Computed properties of Co5Pd (P-3m1)

The starting structure is that of Co (P6_3/mmc), with 1/6 of the Co replaced by Pd in one ordered arrangement.

We optimised the atoms and lattice with plane-wave PBEsol, keeping the symmetry. For comparison we relaxed it with the machine-learned potential MACE-MPA-0.

Computing times, on virtual CPUs of a shared Intel Xeon (Granite Rapids) server
Method | k-points | One run
PBEsol | 15×15×2 | 88 s on 6 CPUs
MACE-MPA-0 | n/a | under 1 s on 1 CPU
One run is the wall time to compute the 12-atom cell from scratch, at fixed geometry with those k-points, plus any analysis of its bands, orbitals and charges, which differs between methods.

The density of states is a broadened average over interpolated bands, and can be 20% or more from the value at the Fermi level itself. Bulk Co5Pd was computed with parallel spins. At its relaxed geometry under PBEsol, the lower of two antiparallel starts ends within 15 meV per magnetic atom, so the true order is left open.

The crystal is trigonal, P-3m1 (No. 164), with a = 2.529 Å, c = 24.311 Å. Its sites are Co 2d (2/3, 1/3, 0.0401), 2d (1/3, 2/3, 0.1206), 2d (2/3, 1/3, 0.2004), 2d (1/3, 2/3, 0.2816), 2d (2/3, 1/3, 0.3604); Pd 2d (1/3, 2/3, 0.4497).

Property | PBEsol | MACE-MPA-0
Formation energy (eV/atom) | 0.062 | 0.059
Spin moment per atom (μB) | 1.40 | n/a
Volume per atom (Å³) | 11.22 | 11.81
Bulk modulus (GPa) | n/a | 188
Density of states within 0.4 eV of E_F (states/eV per atom) | 0.97 | n/a

It has no band gap in PBEsol, and the states at the Fermi level are mainly Co d.

At 0 K, MACE-MPA-0 finds no imaginary vibration at the zone centre. In PBEsol it is unstable against its elements.